Computed properties of Mg4ScSe5 (I4/mmm)

The starting structure is a calculated one from the Alexandria database (agm006092475).

Our DFT code relaxed the cell in r2SCAN, with our DFT code's soft PAW datasets, plane waves to 500 eV, Gaussian smearing of 0.1 eV. A copy was also relaxed with PBEsol (our DFT code) and the machine-learned potential PET-OMat-S.

Computing times, on virtual CPUs of a shared AMD EPYC server
Method | k-points | One run
r2SCAN (our DFT code) | 8×8×8 | 68 s on 2 CPUs
r2SCAN (VASP) | 8×8×8 | not given
PBEsol (our DFT code) | 8×8×8 | 73 s on 1 CPU
HSE06 (our DFT code) | 8×8×8 | 2.1 min on 16 CPUs
PET-OMat-S | n/a | under 1 s on 1 CPU
One run is the wall time to compute the 10-atom cell from scratch, at fixed geometry with those k-points, plus any analysis of its bands, orbitals and charges, which differs between methods.

The density of states is a broadened average over interpolated bands, and can be 20% or more from the value at the Fermi level itself.

The crystal is tetragonal (I4/mmm). Its primitive cell in JSON:
{"lattice_angstrom": [[0.0, -3.8576, 0.0], [-3.8576, 0.0, 0.0], [1.9288, 1.9288, -13.8154]], "species": ["Mg", "Mg", "Mg", "Mg", "Sc", "Se", "Se", "Se", "Se", "Se"], "fractional": [[0.7994, 0.7994, 0.5988], [0.2006, 0.2006, 0.4012], [0.601, 0.601, 0.202], [0.399, 0.399, 0.798], [0.0, 0.0, 0.0], [0.5, 0.5, 0.0], [0.8994, 0.8994, 0.7988], [0.1006, 0.1006, 0.2012], [0.7001, 0.7001, 0.4003], [0.2999, 0.2999, 0.5997]]}

Property | Method and value
Formation energy (eV/atom) | r2SCAN gives −1.501, PBEsol gives −1.318, PET-OMat-S gives −1.282
Volume per atom (Å³) | r2SCAN gives 20.56, PBEsol gives 20.21, PET-OMat-S gives 20.95
Bulk modulus (GPa) | PBEsol gives 67, PET-OMat-S gives 63
Density of states at E_F (states/eV per atom) | r2SCAN gives 0.23, PBEsol gives 0.23

It has no band gap in r2SCAN, and the states at the Fermi level are mainly Sc d. It has none in HSE06 either.

At 0 K, PBEsol finds no imaginary vibration at the zone centre.